Relaxed structures: Y3Sb2S

In Y3Sb2S, one Sb atom in 8 was replaced by Ge, Sn or Pb. All runs used one cell of 24 atoms, in which the atoms and the lattice relaxed.

Y3Sb2S (P-3m1), relaxed in N12 (VASP):
{"group": "P-3m1", "cell": {"a": 4.133, "c": 10.238}, "sites": [["S", "1b", 0, 0, 0.5], ["Sb", "2d", "1/3", "2/3", 0.1774], ["Y", "1a", 0, 0, 0], ["Y", "2d", "1/3", "2/3", 0.6447]]}

Y3Sb2S (P-3m1), relaxed in r2SCAN+rVV10+SOC (our DFT code):
{"group": "P-3m1", "cell": {"a": 4.218, "c": 10.328}, "sites": [["S", "1b", 0, 0, 0.5], ["Sb", "2d", "1/3", "2/3", 0.8225], ["Y", "1a", 0, 0, 0], ["Y", "2d", "1/3", "2/3", 0.3526]]}

Y3Sb2S (P-3m1), relaxed in HSEsol (our DFT code):
{"group": "P-3m1", "cell": {"a": 4.18, "c": 10.249}, "sites": [["S", "1b", 0, 0, 0.5], ["Sb", "2d", "1/3", "2/3", 0.1776], ["Y", "1a", 0, 0, 0], ["Y", "2d", "1/3", "2/3", 0.6467]]}

Y3Sb2S (P-3m1), relaxed in HSE06 (our DFT code):
{"group": "P-3m1", "cell": {"a": 4.22, "c": 10.337}, "sites": [["S", "1b", 0, 0, 0.5], ["Sb", "2d", "1/3", "2/3", 0.1776], ["Y", "1a", 0, 0, 0], ["Y", "2d", "1/3", "2/3", 0.6475]]}

Ge substituting for Sb in Y3Sb2S (P-3m1), 1 in 8, relaxed in r2SCAN (our DFT code):
{"group": "P3m1", "cell": {"a": 8.463, "c": 10.298}, "sites": [["Ge", "1a", 0, 0, 0.8228], ["S", "1b", "1/3", "2/3", 0.5024], ["S", "3d", 0.3335, 0.1668, 0.5004], ["Sb", "1c", "2/3", "1/3", 0.1719], ["Sb", "3d", 0.0003, 0.5002, 0.8224], ["Sb", "3d", 0.1666, 0.3332, 0.1776], ["Y", "1a", 0, 0, 0.3515], ["Y", "1b", "1/3", "2/3", 0.9997], ["Y", "1c", "2/3", "1/3", 0.6501], ["Y", "3d", 0.1587, 0.3175, 0.6574], ["Y", "3d", 0.3217, 0.1608, 0.9924], ["Y", "3d", 0.5005, 0.001, 0.3504]]}

Ge substituting for Sb in Y3Sb2S (P-3m1), 1 in 8, relaxed in PBEsol (our DFT code):
{"group": "P3m1", "cell": {"a": 8.327, "c": 10.172}, "sites": [["Ge", "1a", 0, 0, 0.8216], ["S", "1b", "1/3", "2/3", 0.5038], ["S", "3d", 0.3335, 0.1667, 0.5005], ["Sb", "1c", "2/3", "1/3", 0.1715], ["Sb", "3d", 0.0002, 0.5001, 0.8224], ["Sb", "3d", 0.1666, 0.3333, 0.178], ["Y", "1a", 0, 0, 0.3544], ["Y", "1b", "1/3", "2/3", 0.9998], ["Y", "1c", "2/3", "1/3", 0.6471], ["Y", "3d", 0.16, 0.3201, 0.6536], ["Y", "3d", 0.3217, 0.1609, 0.9925], ["Y", "3d", 0.5006, 0.0011, 0.3537]]}

Ge substituting for Sb in Y3Sb2S (P-3m1), 1 in 8, relaxed in N12 (VASP):
{"group": "P3m1", "cell": {"a": 8.262, "c": 10.144}, "sites": [["Ge", "1a", 0, 0, 0.8223], ["S", "1b", "1/3", "2/3", 0.5038], ["S", "3d", 0.3338, 0.1669, 0.5003], ["Sb", "1c", "2/3", "1/3", 0.1701], ["Sb", "3d", 0.0003, 0.5002, 0.8229], ["Sb", "3d", 0.1667, 0.3334, 0.1776], ["Y", "1a", 0, 0, 0.3546], ["Y", "1b", "1/3", "2/3", 0.9998], ["Y", "1c", "2/3", "1/3", 0.6475], ["Y", "3d", 0.1598, 0.3196, 0.6535], ["Y", "3d", 0.3212, 0.1606, 0.9924], ["Y", "3d", 0.5008, 0.0015, 0.3539]]}

Ge substituting for Sb in Y3Sb2S (P-3m1), 1 in 8, relaxed in r2SCAN+rVV10+SOC (our DFT code):
{"group": "P3m1", "cell": {"a": 8.425, "c": 10.255}, "sites": [["Ge", "1a", 0, 0, 0.8226], ["S", "1b", "1/3", "2/3", 0.5029], ["S", "3d", 0.3336, 0.1668, 0.5003], ["Sb", "1c", "2/3", "1/3", 0.1716], ["Sb", "3d", 0.0003, 0.5002, 0.8225], ["Sb", "3d", 0.1666, 0.3333, 0.1777], ["Y", "1a", 0, 0, 0.3521], ["Y", "1b", "1/3", "2/3", 0.9998], ["Y", "1c", "2/3", "1/3", 0.6495], ["Y", "3d", 0.159, 0.3181, 0.6566], ["Y", "3d", 0.3217, 0.1608, 0.9925], ["Y", "3d", 0.5006, 0.0011, 0.351]]}

Ge substituting for Sb in Y3Sb2S (P-3m1), 1 in 8, relaxed in HSE06 (our DFT code):
{"group": "P3m1", "cell": {"a": 8.438, "c": 10.257}, "sites": [["Ge", "1a", 0, 0, 0.8229], ["S", "1b", "1/3", "2/3", 0.5024], ["S", "3d", 0.3337, 0.1668, 0.5003], ["Sb", "1c", "2/3", "1/3", 0.1716], ["Sb", "3d", 0.0004, 0.5002, 0.8225], ["Sb", "3d", 0.1666, 0.3333, 0.1777], ["Y", "1a", 0, 0, 0.3515], ["Y", "1b", "1/3", "2/3", 0.9997], ["Y", "1c", "2/3", "1/3", 0.6501], ["Y", "3d", 0.1588, 0.3176, 0.6573], ["Y", "3d", 0.3218, 0.1609, 0.9925], ["Y", "3d", 0.5006, 0.0012, 0.3504]]}

Sn substituting for Sb in Y3Sb2S (P-3m1), 1 in 8, relaxed in r2SCAN (our DFT code):
{"group": "P3m1", "cell": {"a": 8.492, "c": 10.362}, "sites": [["S", "1b", "1/3", "2/3", 0.5005], ["S", "3d", 0.3352, 0.1676, 0.4994], ["Sb", "1c", "2/3", "1/3", 0.1764], ["Sb", "3d", 0.0003, 0.5001, 0.8225], ["Sb", "3d", 0.1666, 0.3332, 0.1781], ["Sn", "1a", 0, 0, 0.823], ["Y", "1a", 0, 0, 0.3519], ["Y", "1b", "1/3", "2/3", 0], ["Y", "1c", "2/3", "1/3", 0.65], ["Y", "3d", 0.1649, 0.3299, 0.6508], ["Y", "3d", 0.3312, 0.1656, 0.9982], ["Y", "3d", 0.5002, 0.0005, 0.3504]]}

Sn substituting for Sb in Y3Sb2S (P-3m1), 1 in 8, relaxed in PBEsol (our DFT code):
{"group": "P3m1", "cell": {"a": 8.349, "c": 10.246}, "sites": [["S", "1b", "1/3", "2/3", 0.5008], ["S", "3d", 0.3349, 0.1675, 0.4996], ["Sb", "1c", "2/3", "1/3", 0.1769], ["Sb", "3d", 0.0002, 0.5001, 0.8222], ["Sb", "3d", 0.1665, 0.333, 0.1783], ["Sn", "1a", 0, 0, 0.8221], ["Y", "1a", 0, 0, 0.3552], ["Y", "1b", "1/3", "2/3", 0.0002], ["Y", "1c", "2/3", "1/3", 0.6469], ["Y", "3d", 0.1659, 0.3318, 0.6467], ["Y", "3d", 0.3322, 0.1661, 0.9987], ["Y", "3d", 0.5001, 0.0003, 0.3538]]}

Sn substituting for Sb in Y3Sb2S (P-3m1), 1 in 8, relaxed in N12 (VASP):
{"group": "P3m1", "cell": {"a": 8.272, "c": 10.242}, "sites": [["S", "1b", "1/3", "2/3", 0.5006], ["S", "3d", 0.3354, 0.1677, 0.4994], ["Sb", "1c", "2/3", "1/3", 0.1771], ["Sb", "3d", 0.0006, 0.5003, 0.8225], ["Sb", "3d", 0.1662, 0.3324, 0.1777], ["Sn", "1a", 0, 0, 0.8233], ["Y", "1a", 0, 0, 0.3559], ["Y", "1b", "1/3", "2/3", 0.0006], ["Y", "1c", "2/3", "1/3", 0.6468], ["Y", "3d", 0.0003, 0.5002, 0.3541], ["Y", "3d", 0.1662, 0.3323, 0.6455], ["Y", "3d", 0.3337, 0.1669, 0.9993]]}

Sn substituting for Sb in Y3Sb2S (P-3m1), 1 in 8, relaxed in r2SCAN+rVV10+SOC (our DFT code):
{"group": "P3m1", "cell": {"a": 8.454, "c": 10.317}, "sites": [["S", "1b", "1/3", "2/3", 0.5007], ["S", "3d", 0.3352, 0.1676, 0.4994], ["Sb", "1c", "2/3", "1/3", 0.1763], ["Sb", "3d", 0.0003, 0.5001, 0.8225], ["Sb", "3d", 0.1666, 0.3332, 0.1781], ["Sn", "1a", 0, 0, 0.8228], ["Y", "1a", 0, 0, 0.3525], ["Y", "1b", "1/3", "2/3", 0], ["Y", "1c", "2/3", "1/3", 0.6495], ["Y", "3d", 0.165, 0.3301, 0.6502], ["Y", "3d", 0.3313, 0.1657, 0.9982], ["Y", "3d", 0.5003, 0.0005, 0.351]]}

Sn substituting for Sb in Y3Sb2S (P-3m1), 1 in 8, relaxed in HSE06 (our DFT code):
{"group": "P3m1", "cell": {"a": 8.467, "c": 10.32}, "sites": [["S", "1b", "1/3", "2/3", 0.5006], ["S", "3d", 0.3355, 0.1677, 0.4993], ["Sb", "1c", "2/3", "1/3", 0.1763], ["Sb", "3d", 0.0003, 0.5002, 0.8225], ["Sb", "3d", 0.1666, 0.3332, 0.1781], ["Sn", "1a", 0, 0, 0.8229], ["Y", "1a", 0, 0, 0.3519], ["Y", "1b", "1/3", "2/3", 0], ["Y", "1c", "2/3", "1/3", 0.6502], ["Y", "3d", 0.1649, 0.3299, 0.6509], ["Y", "3d", 0.3313, 0.1656, 0.9981], ["Y", "3d", 0.5003, 0.0005, 0.3504]]}

Pb substituting for Sb in Y3Sb2S (P-3m1), 1 in 8, relaxed in r2SCAN (our DFT code):
{"group": "P3m1", "cell": {"a": 8.494, "c": 10.369}, "sites": [["Pb", "1a", 0, 0, 0.823], ["S", "1b", "1/3", "2/3", 0.5004], ["S", "3d", 0.3354, 0.1677, 0.4993], ["Sb", "1c", "2/3", "1/3", 0.1771], ["Sb", "3d", 0.0002, 0.5001, 0.8225], ["Sb", "3d", 0.1666, 0.3332, 0.1781], ["Y", "1a", 0, 0, 0.3521], ["Y", "1b", "1/3", "2/3", 0.0001], ["Y", "1c", "2/3", "1/3", 0.6497], ["Y", "3d", 0.166, 0.332, 0.6496], ["Y", "3d", 0.3328, 0.1664, 0.9991], ["Y", "3d", 0.5002, 0.0004, 0.3505]]}

Pb substituting for Sb in Y3Sb2S (P-3m1), 1 in 8, relaxed in PBEsol (our DFT code):
{"group": "P3m1", "cell": {"a": 8.352, "c": 10.261}, "sites": [["Pb", "1a", 0, 0, 0.8224], ["S", "1b", "1/3", "2/3", 0.5003], ["S", "3d", 0.335, 0.1675, 0.4995], ["Sb", "1c", "2/3", "1/3", 0.1781], ["Sb", "3d", 0.0001, 0.5001, 0.8221], ["Sb", "3d", 0.1665, 0.333, 0.1784], ["Y", "1a", 0, 0, 0.3553], ["Y", "1b", "1/3", "2/3", 0.0002], ["Y", "1c", "2/3", "1/3", 0.6466], ["Y", "3d", 0.1671, 0.3342, 0.6451], ["Y", "3d", 0.3343, 0.1671, 0.0001], ["Y", "3d", 0.5, 0, 0.3539]]}

Pb substituting for Sb in Y3Sb2S (P-3m1), 1 in 8, relaxed in N12 (VASP):
{"group": "P3m1", "cell": {"a": 8.272, "c": 10.279}, "sites": [["Pb", "1a", 0, 0, 0.8238], ["S", "1b", "1/3", "2/3", 0.4999], ["S", "3d", 0.3356, 0.1678, 0.4992], ["Sb", "1c", "2/3", "1/3", 0.1792], ["Sb", "3d", 0.0005, 0.5002, 0.8223], ["Sb", "3d", 0.1662, 0.3324, 0.1777], ["Y", "1a", 0, 0, 0.3561], ["Y", "1b", "1/3", "2/3", 0.0007], ["Y", "1c", "2/3", "1/3", 0.6461], ["Y", "3d", 0.001, 0.5005, 0.3544], ["Y", "3d", 0.168, 0.336, 0.6428], ["Y", "3d", 0.3372, 0.1686, 0.0016]]}

Pb substituting for Sb in Y3Sb2S (P-3m1), 1 in 8, relaxed in r2SCAN+rVV10+SOC (our DFT code):
{"group": "P3m1", "cell": {"a": 8.455, "c": 10.323}, "sites": [["Pb", "1a", 0, 0, 0.8229], ["S", "1b", "1/3", "2/3", 0.5005], ["S", "3d", 0.3352, 0.1676, 0.4994], ["Sb", "1c", "2/3", "1/3", 0.1769], ["Sb", "3d", 0.0002, 0.5001, 0.8225], ["Sb", "3d", 0.1666, 0.3331, 0.1781], ["Y", "1a", 0, 0, 0.3528], ["Y", "1b", "1/3", "2/3", 0.0001], ["Y", "1c", "2/3", "1/3", 0.6492], ["Y", "3d", 0.1661, 0.3322, 0.649], ["Y", "3d", 0.3328, 0.1664, 0.9991], ["Y", "3d", 0.5002, 0.0004, 0.3511]]}

Pb substituting for Sb in Y3Sb2S (P-3m1), 1 in 8, relaxed in HSEsol (our DFT code):
{"group": "P3m1", "cell": {"a": 8.389, "c": 10.238}, "sites": [["Pb", "1a", 0, 0, 0.8227], ["S", "1b", "1/3", "2/3", 0.5004], ["S", "3d", 0.3354, 0.1677, 0.4993], ["Sb", "1c", "2/3", "1/3", 0.1772], ["Sb", "3d", 0.0002, 0.5001, 0.8224], ["Sb", "3d", 0.1666, 0.3331, 0.1782], ["Y", "1a", 0, 0, 0.3532], ["Y", "1b", "1/3", "2/3", 0.0001], ["Y", "1c", "2/3", "1/3", 0.6488], ["Y", "3d", 0.1663, 0.3325, 0.6484], ["Y", "3d", 0.3331, 0.1665, 0.9993], ["Y", "3d", 0.5002, 0.0003, 0.3515]]}

Pb substituting for Sb in Y3Sb2S (P-3m1), 1 in 8, relaxed in HSE06 (our DFT code):
{"group": "P3m1", "cell": {"a": 8.472, "c": 10.329}, "sites": [["Pb", "1a", 0, 0, 0.823], ["S", "1b", "1/3", "2/3", 0.5004], ["S", "3d", 0.3356, 0.1678, 0.4992], ["Sb", "1c", "2/3", "1/3", 0.177], ["Sb", "3d", 0.0002, 0.5001, 0.8225], ["Sb", "3d", 0.1666, 0.3332, 0.1782], ["Y", "1a", 0, 0, 0.3521], ["Y", "1b", "1/3", "2/3", 0.0001], ["Y", "1c", "2/3", "1/3", 0.6499], ["Y", "3d", 0.166, 0.332, 0.6498], ["Y", "3d", 0.3328, 0.1664, 0.9991], ["Y", "3d", 0.5002, 0.0004, 0.3505]]}
